Relaxed structures: RuPdGeSi

Films of RuPdGeSi with (100) faces were cut to different thicknesses. Each has the bulk's composition, and bare surfaces. Indices refer to the conventional cell of the ordered crystal (P21). The in-plane lattice was held at the bulk's, and all atoms relaxed.

RuPdGeSi (P21), relaxed in PBEsol (GPAW):
{"group": "P2_1", "cell": {"a": 4.787, "b": 4.754, "c": 4.848, "beta": 91.13}, "sites": [["Ge", "2a", 0.151, 0.3384, 0.3975], ["Pd", "2a", 0.3614, 0.8563, 0.3972], ["Ru", "2a", 0.1554, 0.1473, 0.8876], ["Si", "2a", 0.3409, 0.658, 0.9276]]}

The (100) surface of RuPdGeSi (P21), 4.8 Å film, relaxed in r2SCAN (VASP) (doubtful: the cells may differ in a second way, such as a distortion that only some of them made, so their differences needn't come from the stated change):
8
Lattice="4.7639 0 0 0 4.8946 0 0 0 16.3396" pbc="T T F"
Ge 1.191 1.722 6.483
Ru 1.191 4.199 6.757
Pd 3.573 2.402 7.269
Si 3.573 4.754 7.407
Si 1.191 0.048 8.933
Pd 1.191 2.401 9.071
Ru 3.573 0.604 9.582
Ge 3.573 3.081 9.857

The (100) surface of RuPdGeSi (P21), 4.8 Å film, relaxed in PBEsol (GPAW) (doubtful: the cells may differ in a second way, such as a distortion that only some of them made, so their differences needn't come from the stated change):
8
Lattice="4.7535 0 0 0 4.8484 0 0 0 16.3396" pbc="T T F"
Ge 1.188 1.684 6.494
Ru 1.188 4.131 6.768
Pd 3.565 2.38 7.28
Si 3.565 4.729 7.383
Si 1.188 0.029 8.957
Pd 1.188 2.377 9.059
Ru 3.565 0.626 9.572
Ge 3.565 3.073 9.845

The (100) surface of RuPdGeSi (P21), 9.6 Å film, relaxed in r2SCAN (VASP):
16
Lattice="4.7639 0 0 0 4.8946 0 0 0 21.1231" pbc="T T F"
Ge 1.441 1.918 6.413
Ru 0.797 4.435 6.718
Pd 3.904 2.058 7.316
Si 3.235 4.549 7.489
Pd 1.659 2.771 8.833
Si 0.826 0.308 8.95
Ru 3.167 0.492 9.832
Ge 4.028 2.874 9.769
Ru 0.785 4.219 11.291
Ge 1.646 1.837 11.354
Si 3.208 4.403 12.173
Pd 4.041 1.94 12.29
Si 0.853 0.162 13.634
Pd 1.522 2.653 13.807
Ru 3.179 0.276 14.405
Ge 3.823 2.793 14.711

The (100) surface of RuPdGeSi (P21), 9.6 Å film, relaxed in PBEsol (GPAW):
16
Lattice="4.7535 0 0 0 4.8484 0 0 0 21.1231" pbc="T T F"
Ge 1.463 1.889 6.43
Ru 0.779 4.371 6.718
Pd 3.918 2.007 7.35
Si 3.196 4.483 7.466
Pd 1.671 2.76 8.841
Si 0.811 0.32 8.948
Ru 3.152 0.478 9.829
Ge 4.025 2.844 9.779
Ge 1.648 1.823 11.345
Ru 0.775 4.189 11.294
Si 3.187 4.346 12.175
Pd 4.047 1.906 12.283
Si 0.819 0.184 13.657
Pd 1.541 2.66 13.773
Ru 3.156 0.295 14.405
Ge 3.84 2.778 14.693

The (100) surface of RuPdGeSi (P21), 14.4 Å film, relaxed in r2SCAN (VASP):
24
Lattice="4.7639 0 0 0 4.8946 0 0 0 25.9066" pbc="T T F"
Ge 1.437 1.922 6.389
Ru 0.794 4.434 6.697
Pd 3.91 2.057 7.327
Si 3.226 4.551 7.47
Pd 1.64 2.779 8.817
Si 0.807 0.3 8.929
Ru 3.145 0.504 9.817
Ge 4.005 2.891 9.772
Ge 1.63 1.848 11.281
Ru 0.717 4.246 11.292
Si 3.161 4.435 12.188
Pd 4.112 1.814 12.301
Pd 1.73 2.805 13.606
Si 0.779 0.184 13.719
Ru 3.099 0.374 14.615
Ge 4.012 2.771 14.626
Ge 1.623 1.728 16.135
Ru 0.763 4.116 16.09
Si 3.189 4.319 16.978
Pd 4.022 1.84 17.089
Si 0.844 0.068 18.436
Pd 1.528 2.562 18.579
Ru 3.176 0.186 19.21
Ge 3.819 2.697 19.518

The (100) surface of RuPdGeSi (P21), 14.4 Å film, relaxed in PBEsol (GPAW):
24
Lattice="4.7535 0 0 0 4.8484 0 0 0 25.9066" pbc="T T F"
Ge 1.455 1.894 6.414
Ru 0.776 4.373 6.705
Pd 3.918 2.012 7.36
Si 3.19 4.487 7.456
Pd 1.652 2.767 8.832
Si 0.796 0.316 8.934
Ru 3.136 0.489 9.821
Ge 4.004 2.861 9.785
Ge 1.628 1.831 11.284
Ru 0.725 4.21 11.302
Si 3.153 4.375 12.189
Pd 4.089 1.813 12.291
Pd 1.712 2.763 13.616
Si 0.776 0.2 13.718
Ru 3.101 0.365 14.604
Ge 4.005 2.745 14.622
Ge 1.627 1.715 16.122
Ru 0.759 4.086 16.086
Si 3.172 4.26 16.973
Pd 4.029 1.809 17.075
Si 0.814 0.089 18.45
Pd 1.542 2.564 18.546
Ru 3.153 0.203 19.202
Ge 3.831 2.681 19.492
